Relaxed structures from a DFT study of SnO2 (P42/mnm) with Hf on 6.25% of the Sn sites (1.7×10²¹ cm⁻³); periodic array of neutral dopants, at the undoped r2SCAN lattice

They can include metastable forms, forms that only their symmetry keeps from distorting, and reference structures, such as a clean host or a free molecule. Many lattices were held, and may come from another functional.

A doped cell (HfSn15O32), relaxed in r2SCAN on the undoped crystal's lattice:
{"group": "Fmmm", "cell": {"a": 12.804, "b": 13.461, "c": 13.461}, "sites": [["Hf", "4a", 0, 0, 0], ["O", "8i", 0, 0, 0.1537], ["O", "8i", 0, 0, 0.3479], ["O", "16j", 0.25, 0.25, 0.0973], ["O", "16m", 0, 0.2497, 0.0971], ["O", "16n", 0.2495, 0, 0.1529], ["O", "16o", 0.125, 0.0972, 0.5], ["O", "16o", 0.1252, 0.0974, 0], ["O", "32p", 0.125, 0.1528, 0.2501], ["Sn", "4b", 0, 0, 0.5], ["Sn", "8c", 0, 0.25, 0.25], ["Sn", "8f", 0.25, 0.25, 0.25], ["Sn", "8g", 0.2497, 0, 0.5], ["Sn", "16n", 0.1248, 0, 0.2508], ["Sn", "16o", 0.1253, 0.2499, 0.5]]}
